Relaxed structures: Ta

The amount of Zr in Ta was varied, by putting it in place of one Ta atom in cells of 32, 16 and 8 atoms. In each cell the atoms and the lattice relaxed.

Zr substituting for Ta in Ta (Im-3m), 3.12% Zr, relaxed in PBEsol (VASP):
{"group": "Fm-3m", "cell": {"a": 13.154}, "sites": [["Ta", "4b", 0, 0, 0.5], ["Ta", "8c", 0.25, 0.25, 0.25], ["Ta", "24d", 0, 0.25, 0.25], ["Ta", "24e", 0, 0, 0.2504], ["Ta", "32f", 0.1248, 0.1248, 0.3752], ["Ta", "32f", 0.1269, 0.1269, 0.1269], ["Zr", "4a", 0, 0, 0]]}

Zr substituting for Ta in Ta (Im-3m), 6.25% Zr, relaxed in PBEsol (VASP):
{"group": "Pm-3m", "cell": {"a": 6.594}, "sites": [["Ta", "1b", 0.5, 0.5, 0.5], ["Ta", "3c", 0, 0.5, 0.5], ["Ta", "3d", 0, 0, 0.5], ["Ta", "8g", 0.2534, 0.2534, 0.2534], ["Zr", "1a", 0, 0, 0]]}

Zr substituting for Ta in Ta (Im-3m), 12.5% Zr, relaxed in PBEsol (VASP):
{"group": "Im-3m", "cell": {"a": 6.615}, "sites": [["Ta", "6b", 0, 0, 0.5], ["Ta", "8c", 0.25, 0.25, 0.25], ["Zr", "2a", 0, 0, 0]]}
